Relaxed structures: Cu2Te2S

Biaxial strain was applied to Cu2Te2S in the (001) plane. Positive strain is tensile. Indices refer to the conventional cell of the ordered crystal (C2/m). The atoms and the rest of the lattice relaxed, so that the only stress is the imposed one.

Cu2Te2S (C2/m), relaxed in SOGGA (VASP):
{"group": "C2/m", "cell": {"a": 16.527, "b": 3.847, "c": 6.786, "beta": 93.0}, "sites": [["Cu", "4i", 0.0667, 0, 0.9144], ["Cu", "4i", 0.1655, 0.5, 0.3096], ["S", "4i", 0.1307, 0.5, 0.9746], ["Te", "4i", 0.0516, 0, 0.337], ["Te", "4i", 0.2221, 0.5, 0.6842]]}

Cu2Te2S (C2/m), relaxed in r2SCAN+SOC (our DFT code):
{"group": "C2/m", "cell": {"a": 16.739, "b": 3.953, "c": 6.865, "beta": 93.11}, "sites": [["Cu", "4i", 0.0662, 0, 0.9124], ["Cu", "4i", 0.1666, 0.5, 0.3036], ["S", "4i", 0.129, 0.5, 0.966], ["Te", "4i", 0.0513, 0, 0.3404], ["Te", "4i", 0.2228, 0.5, 0.6884]]}

Cu2Te2S (C2/m), relaxed in HSE03 (our DFT code):
{"group": "C2/m", "cell": {"a": 17.104, "b": 3.949, "c": 6.796, "beta": 90.61}, "sites": [["Cu", "4i", 0.0664, 0, 0.9015], ["Cu", "4i", 0.1663, 0.5, 0.303], ["S", "4i", 0.1304, 0.5, 0.9626], ["Te", "4i", 0.0491, 0, 0.3409], ["Te", "4i", 0.2224, 0.5, 0.687]]}

Cu2Te2S (C2/m), relaxed in vdW-DF-cx (SIESTA):
{"group": "C2/m", "cell": {"a": 16.508, "b": 3.927, "c": 6.951, "beta": 93.79}, "sites": [["Cu", "4i", 0.0654, 0, 0.9128], ["Cu", "4i", 0.1676, 0.5, 0.3044], ["S", "4i", 0.128, 0.5, 0.9755], ["Te", "4i", 0.0538, 0, 0.3437], ["Te", "4i", 0.2209, 0.5, 0.6876]]}

Cu2Te2S (C2/m), -3% biaxial strain in the (001) plane, relaxed in r2SCAN (our DFT code):
{"group": "C2/m", "cell": {"a": 16.223, "b": 3.834, "c": 7.135, "beta": 91.72}, "sites": [["Cu", "4i", 0.0681, 0, 0.9072], ["Cu", "4i", 0.167, 0.5, 0.3025], ["S", "4i", 0.1328, 0.5, 0.9774], ["Te", "4i", 0.0477, 0, 0.3375], ["Te", "4i", 0.2187, 0.5, 0.6825]]}

Cu2Te2S (C2/m), -3% biaxial strain in the (001) plane, relaxed in PBEsol (our DFT code):
{"group": "C2/m", "cell": {"a": 16.095, "b": 3.76, "c": 7.092, "beta": 91.93}, "sites": [["Cu", "4i", 0.0695, 0, 0.9128], ["Cu", "4i", 0.1675, 0.5, 0.3067], ["S", "4i", 0.1345, 0.5, 0.989], ["Te", "4i", 0.0466, 0, 0.3328], ["Te", "4i", 0.216, 0.5, 0.6748]]}

Cu2Te2S (C2/m), -3% biaxial strain in the (001) plane, relaxed in SOGGA (VASP):
{"group": "C2/m", "cell": {"a": 16.028, "b": 3.731, "c": 7.083, "beta": 91.29}, "sites": [["Cu", "4i", 0.0706, 0, 0.9125], ["Cu", "4i", 0.1676, 0.5, 0.3085], ["S", "4i", 0.1357, 0.5, 0.9931], ["Te", "4i", 0.0455, 0, 0.3306], ["Te", "4i", 0.2144, 0.5, 0.6728]]}

Cu2Te2S (C2/m), -3% biaxial strain in the (001) plane, relaxed in HSE06 (our DFT code):
{"group": "C2/m", "cell": {"a": 16.678, "b": 3.815, "c": 7.055, "beta": 91.33}, "sites": [["Cu", "4i", 0.0673, 0, 0.1081], ["Cu", "4i", 0.1669, 0.5, 0.7042], ["S", "4i", 0.1328, 0.5, 0.032], ["Te", "4i", 0.0465, 0, 0.6612], ["Te", "4i", 0.2195, 0.5, 0.3161]]}

Cu2Te2S (C2/m), -3% biaxial strain in the (001) plane, relaxed in vdW-DF-cx (SIESTA):
{"group": "C2/m", "cell": {"a": 16.015, "b": 3.809, "c": 7.263, "beta": 91.99}, "sites": [["Cu", "4i", 0.0693, 0, 0.9142], ["Cu", "4i", 0.1692, 0.5, 0.306], ["S", "4i", 0.1343, 0.5, 0.9941], ["Te", "4i", 0.0471, 0, 0.3354], ["Te", "4i", 0.2131, 0.5, 0.6759]]}

Cu2Te2S (C2/m), -1.5% biaxial strain in the (001) plane, relaxed in r2SCAN (our DFT code):
{"group": "C2/m", "cell": {"a": 16.474, "b": 3.894, "c": 6.996, "beta": 92.26}, "sites": [["Cu", "4i", 0.0672, 0, 0.9094], ["Cu", "4i", 0.1666, 0.5, 0.3039], ["S", "4i", 0.131, 0.5, 0.9717], ["Te", "4i", 0.0494, 0, 0.3388], ["Te", "4i", 0.221, 0.5, 0.6856]]}

Cu2Te2S (C2/m), -1.5% biaxial strain in the (001) plane, relaxed in PBEsol (our DFT code):
{"group": "C2/m", "cell": {"a": 16.344, "b": 3.818, "c": 6.95, "beta": 92.5}, "sites": [["Cu", "4i", 0.0678, 0, 0.9135], ["Cu", "4i", 0.1664, 0.5, 0.3075], ["S", "4i", 0.1321, 0.5, 0.9803], ["Te", "4i", 0.0493, 0, 0.3352], ["Te", "4i", 0.2198, 0.5, 0.6806]]}

Cu2Te2S (C2/m), -1.5% biaxial strain in the (001) plane, relaxed in SOGGA (VASP):
{"group": "C2/m", "cell": {"a": 16.275, "b": 3.789, "c": 6.929, "beta": 92.09}, "sites": [["Cu", "4i", 0.0682, 0, 0.9134], ["Cu", "4i", 0.1663, 0.5, 0.3097], ["S", "4i", 0.133, 0.5, 0.9832], ["Te", "4i", 0.0488, 0, 0.3338], ["Te", "4i", 0.219, 0.5, 0.6795]]}

Cu2Te2S (C2/m), -1.5% biaxial strain in the (001) plane, relaxed in HSE06 (our DFT code):
{"group": "C2/m", "cell": {"a": 16.93, "b": 3.874, "c": 6.909, "beta": 90.52}, "sites": [["Cu", "4i", 0.067, 0, 0.1031], ["Cu", "4i", 0.1663, 0.5, 0.6987], ["S", "4i", 0.1318, 0.5, 0.0338], ["Te", "4i", 0.0473, 0, 0.6604], ["Te", "4i", 0.2211, 0.5, 0.3147]]}

Cu2Te2S (C2/m), -1.5% biaxial strain in the (001) plane, relaxed in vdW-DF-cx (SIESTA):
{"group": "C2/m", "cell": {"a": 16.263, "b": 3.868, "c": 7.109, "beta": 92.96}, "sites": [["Cu", "4i", 0.0669, 0, 0.9131], ["Cu", "4i", 0.1684, 0.5, 0.3054], ["S", "4i", 0.1307, 0.5, 0.9849], ["Te", "4i", 0.0507, 0, 0.34], ["Te", "4i", 0.2171, 0.5, 0.6821]]}

Cu2Te2S (C2/m), +1.5% biaxial strain in the (001) plane, relaxed in r2SCAN (our DFT code):
{"group": "C2/m", "cell": {"a": 16.976, "b": 4.012, "c": 6.718, "beta": 93.45}, "sites": [["Cu", "4i", 0.0653, 0, 0.9132], ["Cu", "4i", 0.166, 0.5, 0.3053], ["S", "4i", 0.1273, 0.5, 0.9609], ["Te", "4i", 0.0527, 0, 0.3425], ["Te", "4i", 0.2241, 0.5, 0.6914]]}

Cu2Te2S (C2/m), +1.5% biaxial strain in the (001) plane, relaxed in PBEsol (our DFT code):
{"group": "C2/m", "cell": {"a": 16.843, "b": 3.934, "c": 6.667, "beta": 94.03}, "sites": [["Cu", "4i", 0.0652, 0, 0.9153], ["Cu", "4i", 0.1652, 0.5, 0.307], ["S", "4i", 0.1277, 0.5, 0.9643], ["Te", "4i", 0.0542, 0, 0.3412], ["Te", "4i", 0.2247, 0.5, 0.6886]]}

Cu2Te2S (C2/m), +1.5% biaxial strain in the (001) plane, relaxed in SOGGA (VASP):
{"group": "C2/m", "cell": {"a": 16.771, "b": 3.904, "c": 6.635, "beta": 93.98}, "sites": [["Cu", "4i", 0.0652, 0, 0.915], ["Cu", "4i", 0.1649, 0.5, 0.3082], ["S", "4i", 0.1281, 0.5, 0.965], ["Te", "4i", 0.0545, 0, 0.3414], ["Te", "4i", 0.2247, 0.5, 0.6889]]}

Cu2Te2S (C2/m), +1.5% biaxial strain in the (001) plane, relaxed in HSE06 (our DFT code):
{"group": "C2/m", "cell": {"a": 17.436, "b": 3.992, "c": 6.647, "beta": 91.09}, "sites": [["Cu", "4i", 0.0653, 0, 0.9034], ["Cu", "4i", 0.1666, 0.5, 0.3032], ["S", "4i", 0.1291, 0.5, 0.9592], ["Te", "4i", 0.0497, 0, 0.3426], ["Te", "4i", 0.2226, 0.5, 0.6878]]}

Cu2Te2S (C2/m), +1.5% biaxial strain in the (001) plane, relaxed in vdW-DF-cx (SIESTA):
{"group": "C2/m", "cell": {"a": 16.762, "b": 3.985, "c": 6.779, "beta": 94.79}, "sites": [["Cu", "4i", 0.064, 0, 0.9126], ["Cu", "4i", 0.167, 0.5, 0.3028], ["S", "4i", 0.1251, 0.5, 0.9648], ["Te", "4i", 0.0572, 0, 0.348], ["Te", "4i", 0.2239, 0.5, 0.6931]]}

Cu2Te2S (C2/m), +3% biaxial strain in the (001) plane, relaxed in r2SCAN (our DFT code):
{"group": "C2/m", "cell": {"a": 17.226, "b": 4.071, "c": 6.571, "beta": 93.99}, "sites": [["Cu", "4i", 0.0644, 0, 0.9142], ["Cu", "4i", 0.1654, 0.5, 0.3062], ["S", "4i", 0.1254, 0.5, 0.9558], ["Te", "4i", 0.0543, 0, 0.3451], ["Te", "4i", 0.225, 0.5, 0.6944]]}

Cu2Te2S (C2/m), +3% biaxial strain in the (001) plane, relaxed in PBEsol (our DFT code):
{"group": "C2/m", "cell": {"a": 17.093, "b": 3.993, "c": 6.51, "beta": 94.75}, "sites": [["Cu", "4i", 0.064, 0, 0.9152], ["Cu", "4i", 0.1645, 0.5, 0.307], ["S", "4i", 0.1253, 0.5, 0.957], ["Te", "4i", 0.0565, 0, 0.3451], ["Te", "4i", 0.2264, 0.5, 0.6928]]}

Cu2Te2S (C2/m), +3% biaxial strain in the (001) plane, relaxed in SOGGA (VASP):
{"group": "C2/m", "cell": {"a": 17.019, "b": 3.962, "c": 6.465, "beta": 94.87}, "sites": [["Cu", "4i", 0.0637, 0, 0.9139], ["Cu", "4i", 0.1643, 0.5, 0.3077], ["S", "4i", 0.1252, 0.5, 0.9561], ["Te", "4i", 0.0574, 0, 0.3467], ["Te", "4i", 0.2268, 0.5, 0.6943]]}

Cu2Te2S (C2/m), +3% biaxial strain in the (001) plane, relaxed in r2SCAN+SOC (our DFT code):
{"group": "C2/m", "cell": {"a": 17.236, "b": 4.072, "c": 6.571, "beta": 94.29}, "sites": [["Cu", "4i", 0.0643, 0, 0.915], ["Cu", "4i", 0.1655, 0.5, 0.3053], ["S", "4i", 0.125, 0.5, 0.9553], ["Te", "4i", 0.0546, 0, 0.3455], ["Te", "4i", 0.2251, 0.5, 0.6947]]}

Cu2Te2S (C2/m), +3% biaxial strain in the (001) plane, relaxed in HSE03 (our DFT code):
{"group": "C2/m", "cell": {"a": 17.616, "b": 4.068, "c": 6.526, "beta": 91.86}, "sites": [["Cu", "4i", 0.0647, 0, 0.9061], ["Cu", "4i", 0.1654, 0.5, 0.3048], ["S", "4i", 0.1271, 0.5, 0.9556], ["Te", "4i", 0.0515, 0, 0.3453], ["Te", "4i", 0.2232, 0.5, 0.69]]}

Cu2Te2S (C2/m), +3% biaxial strain in the (001) plane, relaxed in HSE06 (our DFT code):
{"group": "C2/m", "cell": {"a": 17.689, "b": 4.051, "c": 6.506, "beta": 91.75}, "sites": [["Cu", "4i", 0.0643, 0, 0.9054], ["Cu", "4i", 0.1658, 0.5, 0.3042], ["S", "4i", 0.1272, 0.5, 0.9553], ["Te", "4i", 0.0511, 0, 0.3454], ["Te", "4i", 0.2228, 0.5, 0.6896]]}

Cu2Te2S (C2/m), +3% biaxial strain in the (001) plane, relaxed in vdW-DF-cx (SIESTA):
{"group": "C2/m", "cell": {"a": 17.012, "b": 4.044, "c": 6.591, "beta": 95.62}, "sites": [["Cu", "4i", 0.0628, 0, 0.9115], ["Cu", "4i", 0.166, 0.5, 0.3026], ["S", "4i", 0.1218, 0.5, 0.9551], ["Te", "4i", 0.0602, 0, 0.3532], ["Te", "4i", 0.2266, 0.5, 0.6995]]}

Cu2Te2S (C2/m), +3% biaxial strain in the (001) plane, other dimensions held, relaxed in r2SCAN (our DFT code):
{"group": "C2/m", "cell": {"a": 17.228, "b": 4.071, "c": 6.859, "beta": 92.95}, "sites": [["Cu", "4i", 0.066, 0, 0.9145], ["Cu", "4i", 0.168, 0.5, 0.2995], ["S", "4i", 0.128, 0.5, 0.9614], ["Te", "4i", 0.0505, 0, 0.3394], ["Te", "4i", 0.2233, 0.5, 0.6885]]}

Cu2Te2S (C2/m), +3% biaxial strain in the (001) plane, other dimensions held, relaxed in PBEsol (our DFT code):
{"group": "C2/m", "cell": {"a": 17.093, "b": 3.993, "c": 6.812, "beta": 93.36}, "sites": [["Cu", "4i", 0.0661, 0, 0.9188], ["Cu", "4i", 0.1655, 0.5, 0.3036], ["S", "4i", 0.1285, 0.5, 0.9658], ["Te", "4i", 0.052, 0, 0.3361], ["Te", "4i", 0.2241, 0.5, 0.6841]]}

Cu2Te2S (C2/m), +3% biaxial strain in the (001) plane, other dimensions held, relaxed in SOGGA (VASP):
{"group": "C2/m", "cell": {"a": 17.019, "b": 3.962, "c": 6.789, "beta": 93.09}, "sites": [["Cu", "4i", 0.0662, 0, 0.9184], ["Cu", "4i", 0.1651, 0.5, 0.305], ["S", "4i", 0.129, 0.5, 0.9669], ["Te", "4i", 0.0521, 0, 0.3357], ["Te", "4i", 0.2239, 0.5, 0.6838]]}

Cu2Te2S (C2/m), +3% biaxial strain in the (001) plane, other dimensions held, relaxed in HSE06 (our DFT code):
{"group": "C2/m", "cell": {"a": 17.699, "b": 4.051, "c": 6.777, "beta": 90.47}, "sites": [["Cu", "4i", 0.0663, 0, 0.9036], ["Cu", "4i", 0.1765, 0.5, 0.2858], ["S", "4i", 0.1295, 0.5, 0.9593], ["Te", "4i", 0.0468, 0, 0.3406], ["Te", "4i", 0.2208, 0.5, 0.6855]]}

Cu2Te2S (C2/m), +3% biaxial strain in the (001) plane, other dimensions held, relaxed in vdW-DF-cx (SIESTA):
{"group": "C2/m", "cell": {"a": 17.009, "b": 4.044, "c": 6.95, "beta": 93.88}, "sites": [["Cu", "4i", 0.0652, 0, 0.9165], ["Cu", "4i", 0.1668, 0.5, 0.3004], ["S", "4i", 0.1265, 0.5, 0.9668], ["Te", "4i", 0.0545, 0, 0.3414], ["Te", "4i", 0.2236, 0.5, 0.6886]]}
